Computed properties of Ti6MoIn (I4/mmm)

Ti6MoIn was modelled from Ti6MoZn (I4/mmm) by replacing Zn by In.

Method
r2SCAN: meta-GGA DFT, gave the structure
HSE06: hybrid DFT, relaxed for itself
PBEsol: plane-wave DFT, relaxed for itself
PET-OMat-S: machine-learned potential, relaxed for itself

Computing times, on virtual CPUs of a shared AMD EPYC server
Method | k-points | One run
r2SCAN | 9×9×9 | 77 s on 1 CPU
PBEsol | 9×9×9 | 33 s on 1 CPU
r2SCAN+SOC | 9×9×9 | 79 s on 2 CPUs
HSE06 | 7×7×7 | 42 s on 6 CPUs
PET-OMat-S | n/a | under 1 s on 1 CPU
One run is the wall time to compute the 8-atom cell from scratch, at fixed geometry with those k-points, plus any analysis of its bands, orbitals and charges, which differs between methods.

HSE06 tends to make a metal's bands too wide and its moments too large, so a GGA is often nearer to measurement. The density of states is a broadened average over interpolated bands, and can be 20% or more from the value at the Fermi level itself.

Structure
{"space_group": "I4/mmm (No. 139)", "abc_angstrom": [4.351, 4.351, 14.537], "angles": [90, 90, 90], "sites": [["Ti", "4e", 0, 0, 0.2467], ["Ti", "8g", 0, 0.5, 0.1223], ["In", "2b", 0, 0, 0.5], ["Mo", "2a", 0, 0, 0]]}

Stability
At 0 K, r2SCAN finds no imaginary vibration in a supercell of 216 atoms.

Properties
Property | r2SCAN | HSE06 | PBEsol | PET-OMat-S
Formation energy (eV/atom) | −0.070 | −0.042 | −0.062 | −0.033
Volume per atom (Å³) | 17.20 | 17.11 | 16.65 | 17.33
Bulk modulus (GPa) | n/a | 136 | 131 | 117
Density of states at E_F (states/eV per atom) | 1.07 | 0.66 | 1.16 | n/a
Shear modulus (GPa) | n/a | 66 | 46 | 33
Debye temperature from elasticity (K) | n/a | 427 | 357 | 306
Highest phonon at Γ (cm⁻¹) | n/a | 271 | 267 | 250

It has no band gap in r2SCAN, and the states at the Fermi level are mainly Ti d. It has none in HSE06 either.